Relaxed structures: AuBr

In AuBr, one Au atom in 16 was replaced by Zn, Cd or Pt. All runs used one cell of 32 atoms, in which the atoms and the lattice relaxed.

AuBr (P42/ncm), relaxed in PBE+D3(BJ) (VASP):
{"group": "P4_2/ncm", "origin": 2, "cell": {"a": 4.203, "c": 12.367}, "sites": [["Au", "4c", 0, 0, 0.5], ["Br", "4e", 0.25, 0.25, 0.161]]}

Zn substituting for Au in AuBr (P42/ncm), 1 in 16, spin-polarized, relaxed in PBE+D3(BJ) (VASP):
{"group": "C2/m", "cell": {"a": 11.796, "b": 11.717, "c": 13.868, "beta": 114.43}, "sites": [["Au", "2c", 0, 0, 0.5], ["Au", "4f", 0.25, 0.25, 0.5], ["Au", "4h", 0, 0.2675, 0.5], ["Au", "4i", 0.2448, 0.5, 0.5105], ["Au", "8j", 0.1246, 0.3753, 0.9996], ["Au", "8j", 0.1259, 0.1251, 0.0012], ["Br", "4i", 0.0443, 0.5, 0.8397], ["Br", "4i", 0.0511, 0, 0.8417], ["Br", "4i", 0.2073, 0, 0.6492], ["Br", "4i", 0.2158, 0.5, 0.6766], ["Br", "8j", 0.0466, 0.2526, 0.3407], ["Br", "8j", 0.2036, 0.2516, 0.1599], ["Zn", "2d", 0, 0.5, 0.5]]}

Cd substituting for Au in AuBr (P42/ncm), 1 in 16, spin-polarized, relaxed in PBE+D3(BJ) (VASP):
{"group": "C2/m", "cell": {"a": 11.887, "b": 11.824, "c": 13.79, "beta": 114.1}, "sites": [["Au", "2c", 0, 0, 0.5], ["Au", "4f", 0.25, 0.25, 0.5], ["Au", "4h", 0, 0.2555, 0.5], ["Au", "4i", 0.2441, 0, 0.4863], ["Au", "8j", 0.1238, 0.3759, 0.9985], ["Au", "8j", 0.1269, 0.1259, 0.0029], ["Br", "4i", 0.0451, 0.5, 0.8384], ["Br", "4i", 0.056, 0, 0.8451], ["Br", "4i", 0.2052, 0, 0.6513], ["Br", "4i", 0.2329, 0.5, 0.6829], ["Br", "8j", 0.0484, 0.2528, 0.3409], ["Br", "8j", 0.2023, 0.2539, 0.1595], ["Cd", "2d", 0, 0.5, 0.5]]}

Pt substituting for Au in AuBr (P42/ncm), 1 in 16, spin-polarized, relaxed in PBE+D3(BJ) (VASP):
{"group": "C2/m", "cell": {"a": 11.796, "b": 11.632, "c": 13.827, "beta": 115.05}, "sites": [["Au", "2d", 0, 0.5, 0.5], ["Au", "4f", 0.25, 0.25, 0.5], ["Au", "4h", 0, 0.2428, 0.5], ["Au", "4i", 0.2438, 0, 0.5028], ["Au", "8j", 0.125, 0.3751, 0.0001], ["Au", "8j", 0.125, 0.125, 0], ["Br", "4i", 0.0383, 0, 0.3401], ["Br", "4i", 0.0461, 0.5, 0.3416], ["Br", "4i", 0.205, 0, 0.1617], ["Br", "4i", 0.2056, 0.5, 0.162], ["Br", "8j", 0.0445, 0.2501, 0.8384], ["Br", "8j", 0.2051, 0.2538, 0.6603], ["Pt", "2c", 0, 0, 0.5]]}
